Monoclinic NbV7W6 from first principles

This crystal was built from V4Mo3 (R-3m) by replacing Mo by W, then replacing 12.5% of the V by Nb in an ordered pattern.

How was it computed?
PBEsol: plane-wave DFT (GPAW), gave the structure
PET-MAD-S 1.6: machine-learned potential, relaxed for itself

Computing times, on virtual CPUs of a shared AMD EPYC server
Method | k-points | One run
PBEsol (GPAW) | 7×5×5 | 6.4 min on 8 CPUs
r2SCAN (VASP) | 7×5×5 | not given
mBEEF (VASP) | 7×5×5 | not given
PET-MAD-S 1.6 | n/a | under 1 s on 1 CPU
One run is the wall time to compute the 14-atom cell from scratch, at fixed geometry with those k-points, plus any analysis of its bands, orbitals and charges, which differs between methods.

The density of states is a broadened average over interpolated bands, and can be 20% or more from the value at the Fermi level itself.

What does the calculation predict?
Property | PBEsol | PET-MAD-S 1.6
Formation energy (eV/atom) | −0.054 | −0.097
Volume per atom (Å³) | 14.41 | 14.86
Bulk modulus (GPa) | n/a | 190
Density of states within 0.4 eV of E_F (states/eV per atom) | 0.97 | n/a

It has no band gap in PBEsol, and the states at the Fermi level are mainly V d and W d.

What is known of its stability?
At 0 K, PET-MAD-S 1.6 finds no imaginary vibration in a supercell of 56 atoms. Its PBEsol energy of mixing from V4W3 and Nb4W3 in the R-3m structure is +13 meV/atom.

Where are the atoms?
data_NbV7W6
_symmetry_space_group_name_H-M 'Pm'
_symmetry_Int_Tables_number 6
_cell_length_a 6.666
_cell_length_b 4.341
_cell_length_c 7.525
_cell_angle_alpha 90
_cell_angle_beta 112.08
_cell_angle_gamma 90
loop_
_atom_site_label
_atom_site_fract_x
_atom_site_fract_y
_atom_site_fract_z
Nb1 0.4294 0 0.1434
V1 0.4273 0.5 0.6422
V2 0.5744 0 0.8541
V3 0.5756 0.5 0.3628
V4 0.8606 0 0.2876
V5 0.8568 0.5 0.7849
V6 0.1423 0 0.7125
V7 0.1404 0.5 0.2153
W1 0.9944 0 0.998
W2 0.9989 0.5 0.4997
W3 0.2848 0.5 0.9236
W4 0.2851 0 0.4329
W5 0.7159 0.5 0.0697
W6 0.7141 0 0.5733